Relaxed structures: TiWAlC

One point defect at a time was put into TiWAlC: Al vacancy (next to 6 Al and 6 W); W-on-Ti antisite. The perfect cell has 32 atoms. Its lattice was held, and the atoms relaxed.

A neutral Al vacancy (next to 6 Al and 6 W) in TiWAlC (P-6m2), 32-atom cell, relaxed in r2SCAN (VASP):
{"group": "P-6m2", "cell": {"a": 6.019, "c": 13.641}, "sites": [["Al", "1d", "1/3", "2/3", 0.5], ["Al", "3j", 0.5001, 0.0002, 0], ["Al", "3k", 0.333, 0.1665, 0.5], ["C", "2i", "2/3", "1/3", 0.2466], ["C", "6n", 0.1665, 0.3331, 0.249], ["Ti", "2g", 0, 0, 0.3342], ["Ti", "6n", 0.5003, 0.0005, 0.3335], ["W", "2h", "1/3", "2/3", 0.1586], ["W", "6n", 0.3302, 0.1651, 0.1588]]}

A neutral Al vacancy (next to 6 Al and 6 W) in TiWAlC (P-6m2), 32-atom cell, relaxed in PBEsol (VASP):
{"group": "P-6m2", "cell": {"a": 6.002, "c": 13.55}, "sites": [["Al", "1d", "1/3", "2/3", 0.5], ["Al", "3j", 0.0007, 0.5003, 0], ["Al", "3k", 0.3332, 0.1666, 0.5], ["C", "2i", "2/3", "1/3", 0.2468], ["C", "6n", 0.1664, 0.3329, 0.2492], ["Ti", "2g", 0, 0, 0.3333], ["Ti", "6n", 0.5003, 0.0006, 0.3328], ["W", "2h", "1/3", "2/3", 0.1598], ["W", "6n", 0.3307, 0.1654, 0.1595]]}

A neutral W-on-Ti antisite in TiWAlC (P-6m2), 32-atom cell, relaxed in r2SCAN (VASP):
{"group": "P3m1", "cell": {"a": 6.019, "c": 13.641}, "sites": [["Al", "1a", 0, 0, 0], ["Al", "1b", "1/3", "2/3", 0.5012], ["Al", "3d", 0.0008, 0.5004, 0.0001], ["Al", "3d", 0.3315, 0.1657, 0.4986], ["C", "1c", "2/3", "1/3", 0.2504], ["C", "1c", "2/3", "1/3", 0.7497], ["C", "3d", 0.1669, 0.3338, 0.7501], ["C", "3d", 0.1675, 0.3351, 0.2495], ["Ti", "1a", 0, 0, 0.6662], ["Ti", "3d", 0.5001, 0.0001, 0.6641], ["Ti", "3d", 0.5004, 0.0008, 0.3361], ["W", "1a", 0, 0, 0.3362], ["W", "1b", "1/3", "2/3", 0.1612], ["W", "1b", "1/3", "2/3", 0.8395], ["W", "3d", 0.3344, 0.1672, 0.84], ["W", "3d", 0.3353, 0.1677, 0.16]]}

A neutral W-on-Ti antisite in TiWAlC (P-6m2), 32-atom cell, relaxed in PBEsol (VASP):
{"group": "P3m1", "cell": {"a": 6.002, "c": 13.55}, "sites": [["Al", "1a", 0, 0, 0.9999], ["Al", "1b", "1/3", "2/3", 0.5012], ["Al", "3d", 0.0002, 0.5001, 0], ["Al", "3d", 0.3318, 0.1659, 0.4989], ["C", "1c", "2/3", "1/3", 0.2508], ["C", "1c", "2/3", "1/3", 0.7493], ["C", "3d", 0.1669, 0.3338, 0.7497], ["C", "3d", 0.1677, 0.3354, 0.2498], ["Ti", "1a", 0, 0, 0.6664], ["Ti", "3d", 0.5001, 0.0001, 0.6645], ["Ti", "3d", 0.5004, 0.0007, 0.3359], ["W", "1a", 0, 0, 0.3361], ["W", "1b", "1/3", "2/3", 0.1613], ["W", "1b", "1/3", "2/3", 0.8388], ["W", "3d", 0.3343, 0.1671, 0.8391], ["W", "3d", 0.3356, 0.1678, 0.1608]]}
